Relaxed structures: Pb2HfRuO6

One point defect at a time was put into Pb2HfRuO6: O vacancy (site 2 of 2); Pb vacancy. The perfect cell has 30 atoms. Its lattice was held, and the atoms relaxed.

Pb2HfRuO6 (I4/m), spin-polarized, relaxed in r2SCAN:
{"group": "I4/m", "cell": {"a": 5.673, "c": 8.134}, "sites": [["Hf", "2b", 0, 0, 0.5], ["O", "4e", 0, 0, 0.2455], ["O", "8h", 0.2068, 0.2821, 0], ["Pb", "4d", 0, 0.5, 0.25], ["Ru", "2a", 0, 0, 0]]}

A neutral O vacancy (site 2 of 2) in Pb2HfRuO6 (I4/m), 30-atom cell, spin-polarized, relaxed in r2SCAN:
29
Lattice="0 5.6726 0 5.6726 0 0 2.8363 2.8363 -12.2003" pbc="T T T"
Hf 5.655 5.623 -12.187
O 4.501 7.357 -12.071
Ru 8.471 8.475 -12.087
O 3.967 4.437 -12.015
Pb 5.636 2.756 -10.155
O 5.888 5.712 -10.163
Pb 2.774 5.668 -10.094
O 4.283 4.292 -8.367
O 4.23 7.105 -8.397
Ru 5.66 5.697 -8.188
O 7.107 4.33 -8.077
O 7.035 7.118 -8.105
Hf 2.835 2.875 -8.006
O 5.438 5.727 -6.182
O 3.045 2.82 -6.071
Pb 5.688 2.826 -6.007
Pb 2.868 5.737 -6.005
O 1.222 1.636 -4.296
O 1.64 4.393 -4.279
Ru 2.832 2.828 -4.067
Hf 5.653 5.633 -4.094
O 4.014 1.267 -3.996
O 4.429 4.033 -3.994
O 2.58 2.86 -2.064
O 6.003 5.83 -2.088
Pb 5.718 2.58 -1.997
Pb 2.745 5.509 -1.94
O 4.03 1.174 -0.113
O 4.5 4.097 -0.054

A neutral O vacancy (site 2 of 2) in Pb2HfRuO6 (I4/m), 30-atom cell, spin-polarized, relaxed in PBEsol:
29
Lattice="0 5.6495 0 5.6495 0 0 2.8247 2.8247 -12.1276" pbc="T T T"
Ru 8.443 8.446 -12.05
O 3.968 4.408 -11.956
O 4.411 7.299 -11.98
Pb 5.648 2.808 -10.085
Pb 2.778 5.666 -10.083
O 5.873 5.666 -10.091
O 4.284 4.245 -8.317
O 4.225 7.046 -8.319
Ru 5.642 5.67 -8.135
Hf 2.833 2.854 -7.973
O 7.069 4.316 -8.011
O 7 7.101 -8.015
O 5.414 5.665 -6.144
O 3.049 2.825 -6.022
Pb 5.671 2.852 -6.012
Pb 2.833 5.714 -5.989
O 1.25 1.621 -4.264
O 1.62 4.384 -4.235
Hf 5.625 5.623 -4.065
Ru 2.817 2.816 -4.037
O 4.003 1.245 -3.939
O 4.386 4.01 -3.923
O 2.59 2.82 -2.071
Pb 5.654 2.632 -1.977
Pb 2.761 5.531 -1.98
O 5.935 5.77 -2.03
O 4.04 1.155 -0.115
O 4.462 4.053 -0.11
Hf 2.804 2.796 0.001

A neutral Pb vacancy in Pb2HfRuO6 (I4/m), 30-atom cell, spin-polarized, relaxed in r2SCAN:
{"group": "I-4", "cell": {"a": 5.673, "c": 24.401}, "sites": [["Hf", "2a", 0, 0, 0], ["Hf", "4e", 0, 0, 0.3291], ["O", "4e", 0, 0, 0.0853], ["O", "4e", 0, 0, 0.2465], ["O", "4e", 0, 0, 0.4189], ["O", "8g", 0.2121, 0.2748, 0.1649], ["O", "8g", 0.2128, 0.2731, 0.5005], ["O", "8g", 0.2238, 0.2627, 0.8367], ["Pb", "2c", 0, 0.5, 0.25], ["Pb", "4f", 0, 0.5, 0.0869], ["Pb", "4f", 0, 0.5, 0.5882], ["Ru", "2b", 0, 0, 0.5], ["Ru", "4e", 0, 0, 0.1672]]}

A neutral Pb vacancy in Pb2HfRuO6 (I4/m), 30-atom cell, spin-polarized, relaxed in PBEsol:
{"group": "I-4", "cell": {"a": 5.649, "c": 24.255}, "sites": [["Hf", "2d", 0, 0.5, 0.75], ["Hf", "4f", 0, 0.5, 0.0794], ["O", "4f", 0, 0.5, 0.1689], ["O", "4f", 0, 0.5, 0.5036], ["O", "4f", 0, 0.5, 0.6646], ["O", "8g", 0.2085, 0.7769, 0.2505], ["O", "8g", 0.2116, 0.7743, 0.915], ["O", "8g", 0.2233, 0.7626, 0.5866], ["Pb", "2a", 0, 0, 0], ["Pb", "4e", 0, 0, 0.1631], ["Pb", "4e", 0, 0, 0.3378], ["Ru", "2c", 0, 0.5, 0.25], ["Ru", "4f", 0, 0.5, 0.5829]]}
